Computed properties of NaCd2InS4 (I-42m)

This crystal was built from AgCd2InS4 (I-42m) by replacing Ag by Na.

We optimised the atoms and lattice with plane-wave PBEsol in VASP, keeping the symmetry. For comparison we relaxed it with the hybrid HSE06 (VASP) and the machine-learned potential PET-MAD-S 1.6+D3(BJ).

Computing times, on virtual CPUs of a shared Intel Xeon server
Method | k-points | One run
PBEsol (VASP) | 6×6×6 | 2.6 min on 1 CPU
r2SCAN (VASP) | 6×6×6 | 2.5 min on 2 CPUs
LMBJ (VASP) | 6×6×6 | 5 min on 1 CPU
revM06 (VASP) | 3×3×3 | 1.8 min on 12 CPUs
HSE06 (VASP) | 3×3×3 | 3.6 min on 16 CPUs
PET-MAD-S 1.6+D3(BJ) | n/a | under 1 s on 1 CPU
One run is the wall time to compute the 8-atom cell from scratch, at fixed geometry with those k-points, plus any analysis of its bands, orbitals and charges, which differs between methods. Semilocal runs correct the energies, forces and stresses of HSE06 (VASP) for a coarse k-mesh, and a single run's time leaves them out.

The formation energy's elemental references include the S8 molecule. The HSE06 k-mesh is coarse, which can put its gap about 0.1 eV off.

{"space_group": "I-42m (No. 121)", "abc_angstrom": [6.033, 6.033, 11.236], "angles": [90, 90, 90], "sites": [["S", "8i", 0.2659, 0.2659, 0.1282], ["Na", "2a", 0, 0, 0], ["Cd", "4d", 0, 0.5, 0.25], ["In", "2b", 0, 0, 0.5]]}

Na has 4 S at 2.69 Å; Cd has 4 S at 2.54 Å; In has 4 S at 2.46 Å.

At 0 K, PBEsol finds no imaginary vibration at the zone centre.

Property | PBEsol | HSE06 | PET-MAD-S 1.6+D3(BJ)
Band gap (eV) | 1.44 | 2.55 | n/a
Formation energy (eV/atom) | −0.729 | −0.853 | −0.987
Volume per atom (Å³) | 25.56 | 26.12 | 25.48
Bulk modulus (GPa) | 49 | n/a | 50
Harmonic-mean electron mass (m_e) | 0.178 | n/a | n/a
Harmonic-mean hole mass (m_e) | 0.44 | n/a | n/a

In PBEsol the gap is direct; the valence edge is mainly S p; the conduction edge is mainly S s and Cd s. revM06 typically makes a semiconductor's gap 1.3 eV too wide. The hybrid revM06 in the program VASP disagrees on the band gap, giving 3.93 eV. LMBJ in the program VASP disagrees on the harmonic-mean hole mass, giving 0.82 m_e.